Relaxed structures: SrPd2As2

In SrPd2As2, every Sr atom was replaced by Ca or La. Each began in the structure of SrPd2As2, and the atoms and the lattice relaxed within its symmetry.

SrPd2As2 (I4/mmm), relaxed in PBE (VASP):
{"group": "I4/mmm", "cell": {"a": 4.441, "c": 10.361}, "sites": [["As", "4e", 0, 0, 0.3748], ["Pd", "4d", 0, 0.5, 0.25], ["Sr", "2a", 0, 0, 0]]}

CaPd2As2 (I4/mmm), relaxed in PBE (VASP):
{"group": "I4/mmm", "cell": {"a": 4.357, "c": 10.261}, "sites": [["As", "4e", 0, 0, 0.3785], ["Ca", "2a", 0, 0, 0], ["Pd", "4d", 0, 0.5, 0.25]]}

LaPd2As2 (I4/mmm), relaxed in PBE (VASP):
{"group": "I4/mmm", "cell": {"a": 4.347, "c": 10.534}, "sites": [["As", "4e", 0, 0, 0.3791], ["La", "2a", 0, 0, 0], ["Pd", "4d", 0, 0.5, 0.25]]}

LaPd2As2 (I4/mmm), held on the lattice of SrPd2As2, relaxed in PBE (VASP):
{"group": "I4/mmm", "cell": {"a": 4.441, "c": 10.361}, "sites": [["As", "4e", 0, 0, 0.3768], ["La", "2a", 0, 0, 0], ["Pd", "4d", 0, 0.5, 0.25]]}
